Relaxed structures: In3Ga3PSb5

The amount of Si in In3Ga3PSb5 was varied, by putting it in place of one Sb atom (site 3 of 5) in cells of 24 and 12 atoms. In each cell the atoms and the lattice relaxed.

In3Ga3PSb5 (Pm), relaxed in optB88-vdW (CP2K):
{"group": "Pm", "cell": {"a": 7.774, "b": 4.489, "c": 11.006, "beta": 90.15}, "sites": [["Ga", "1a", 0.0058, 0, 0.0003], ["Ga", "1b", 0.5054, 0.5, 0.9954], ["Ga", "1b", 0.8286, 0.5, 0.6767], ["In", "1a", 0.3296, 0, 0.6492], ["In", "1a", 0.6493, 0, 0.3387], ["In", "1b", 0.1795, 0.5, 0.3387], ["P", "1a", 0.3304, 0, 0.4126], ["Sb", "1a", 0.6698, 0, 0.0766], ["Sb", "1a", 0.9915, 0, 0.7535], ["Sb", "1b", 0.1738, 0.5, 0.0771], ["Sb", "1b", 0.5028, 0.5, 0.7498], ["Sb", "1b", 0.8333, 0.5, 0.4313]]}

Si substituting for Sb (site 3 of 5) in In3Ga3PSb5 (Pm), 10% Si, relaxed in r2SCAN (VASP):
24
Lattice="0 8.6577 0 0.0116 4.3289 -7.6167 -10.7869 -4.3289 0.0326" pbc="T T T"
Ga -0.008 4.326 -7.614
Ga -0.008 8.66 -7.614
Sb -2.662 4.36 -7.542
Sb -2.662 8.627 -7.542
Si -6.117 6.493 -6.371
Sb -6.153 2.164 -6.32
Ga -3.725 6.493 -6.33
Ga -3.535 10.822 -6.346
Sb -9.907 -0.01 -5.049
Sb -9.907 4.339 -5.049
In -7.059 4.496 -4.988
In -7.059 8.49 -4.988
Sb -2.688 2.164 -3.862
Sb -2.667 6.493 -3.909
Ga -0.053 2.164 -3.808
Ga -0.016 6.493 -3.81
P -6.332 0.013 -2.523
In -3.785 -0.024 -2.508
P -6.332 4.316 -2.523
In -3.785 4.353 -2.508
In -7.101 6.493 -1.36
Sb -9.945 -2.164 -1.26
Sb -9.927 2.164 -1.255
In -7.06 2.164 -1.196

Si substituting for Sb (site 3 of 5) in In3Ga3PSb5 (Pm), 10% Si, relaxed in PBEsol (VASP):
24
Lattice="0 8.6127 0 0.0111 4.3064 -7.5844 -10.7372 -4.3064 0.0318" pbc="T T T"
Ga -0.004 4.305 -7.583
Ga -0.004 8.615 -7.583
Sb -2.648 4.341 -7.511
Sb -2.648 8.579 -7.511
Sb -6.132 2.153 -6.291
Si -6.094 6.46 -6.346
Ga -3.709 6.46 -6.3
Ga -3.522 10.766 -6.323
Sb -9.858 -0.01 -5.031
Sb -9.858 4.316 -5.031
In -7.027 4.475 -4.966
In -7.027 8.444 -4.966
Sb -2.652 6.46 -3.89
Sb -2.68 2.153 -3.845
Ga -0.054 2.153 -3.793
Ga -0.012 6.46 -3.793
P -6.308 0.015 -2.512
In -3.773 -0.025 -2.493
P -6.308 4.291 -2.512
In -3.773 4.332 -2.493
In -7.067 6.46 -1.353
Sb -9.894 -2.153 -1.259
Sb -9.876 2.153 -1.252
In -7.028 2.153 -1.193

Si substituting for Sb (site 3 of 5) in In3Ga3PSb5 (Pm), 10% Si, relaxed in optB88-vdW (CP2K):
24
Lattice="0 8.8129 0 0.0141 4.4064 -7.7602 -10.9744 -4.4064 0.0364" pbc="T T T"
Ga 0.008 4.408 -7.757
Ga 0.008 8.811 -7.757
Sb -2.705 4.442 -7.689
Sb -2.705 8.777 -7.689
Si -6.229 6.61 -6.487
Ga -3.591 11.016 -6.473
Sb -6.262 2.203 -6.434
Ga -3.802 6.61 -6.45
Sb -10.071 -0.013 -5.141
Sb -10.071 4.42 -5.141
In -7.176 4.582 -5.077
In -7.176 8.637 -5.077
Sb -2.715 6.61 -3.985
Sb -2.751 2.203 -3.934
Ga -0.065 2.203 -3.882
Ga -0.003 6.61 -3.88
P -6.448 0.014 -2.567
In -3.86 -0.031 -2.551
P -6.448 4.393 -2.567
In -3.86 4.437 -2.551
In -7.221 6.61 -1.38
Sb -10.11 -2.203 -1.289
Sb -10.092 2.203 -1.273
In -7.181 2.203 -1.212

Si substituting for Sb (site 3 of 5) in In3Ga3PSb5 (Pm), 20% Si, relaxed in r2SCAN (VASP):
12
Lattice="0 4.2585 0 -0.0209 0 7.6131 10.7283 0 -0.0457" pbc="T T T"
Sb 8.046 0 0.045
Ga 10.703 0 -0.024
Si 4.599 2.129 1.228
Ga 6.999 2.129 1.226
Sb 0.898 0 2.52
In 3.773 0 2.534
Sb 8.054 2.129 3.638
Ga 10.696 2.129 3.762
P 4.386 0 5.042
In 6.922 0 5.089
Sb 0.836 2.129 6.325
In 3.717 2.129 6.381

Si substituting for Sb (site 3 of 5) in In3Ga3PSb5 (Pm), 20% Si, relaxed in PBEsol (VASP):
12
Lattice="0 4.232 0 -0.0226 0 7.5876 10.6835 0 -0.0482" pbc="T T T"
Sb 8.016 0 0.043
Ga 10.662 0 -0.024
Si 4.572 2.116 1.219
Ga 6.965 2.116 1.22
Sb 0.898 0 2.513
In 3.753 0 2.524
Sb 8.02 2.116 3.623
Ga 10.651 2.116 3.755
P 4.361 0 5.019
In 6.888 0 5.073
Sb 0.841 2.116 6.305
In 3.703 2.116 6.354
